Triclinic ZnCdSn2As2P2 from first principles

This crystal was built from ZnSnAs2 (I-42d) by replacing 50% of the As by P in an ordered pattern, then replacing 50% of the Zn by Cd in an ordered pattern.

r2SCAN: meta-GGA DFT (our DFT code), gave the structure
PBE0: hybrid DFT (PySCF), at the r2SCAN geometry
PBEsol: plane-wave DFT (our DFT code), relaxed for itself

Computing times, on virtual CPUs of a shared Intel Xeon (Granite Rapids) server
Method | k-points | One run
r2SCAN (our DFT code) | 5×5×5 | 3.5 min on 2 CPUs
r2SCAN (VASP) | 5×5×5 | not given
PBEsol (our DFT code) | 5×5×5 | 3.3 min on 1 CPU
mBJ (VASP) | 5×5×5 | not given
PBE0 (PySCF) | 3×3×3 | not given
One run is the wall time to compute the 8-atom cell from scratch, at fixed geometry with those k-points, plus any analysis of its bands, orbitals and charges, which differs between methods.

The formation energy's elemental references include orthorhombic P.

The crystal is triclinic (P1). Its primitive cell in fractional coordinates:
a, b, c = 5.889, 5.886, 7.171 Å; α, β, γ = 114.24°, 114°, 90.02°
Cd 0.0048 0.9843 0.9997
Zn 0.7325 0.253 0.4998
P 0.3959 0.8871 0.2613
P 0.626 0.6102 0.7395
As 0.87 0.3693 0.26
As 0.109 0.1355 0.7394
Sn 0.5031 0.5086 0.0002
Sn 0.2587 0.752 0.5002

Zn has 2 As at 2.49 and 2 P at 2.38 to 2.39 Å; Cd has 2 As at 2.64 and 2 P at 2.55 to 2.56 Å; Sn has 2 As at 2.61 to 2.62 and 2 P at 2.53 to 2.54 Å.

At 0 K, PBEsol finds no imaginary vibration at the zone centre. Its r2SCAN energy of mixing from ZnSnAsP and CdSnAsP in the Cc structure is +7 meV/atom.

Property | r2SCAN | PBE0 | PBEsol
Band gap (eV) | 0.53 | 1.47 | 0.14
Formation energy (eV/atom) | −0.222 | n/a | −0.123
Volume per atom (Å³) | 25.35 | n/a | 24.98
Bulk modulus (GPa) | 64 | n/a | 63
Harmonic-mean electron mass (m_e) | 0.045 | n/a | n/a
Harmonic-mean hole mass (m_e) | 0.15 | n/a | n/a

In r2SCAN the gap is direct; the valence edge is mainly As p and P p.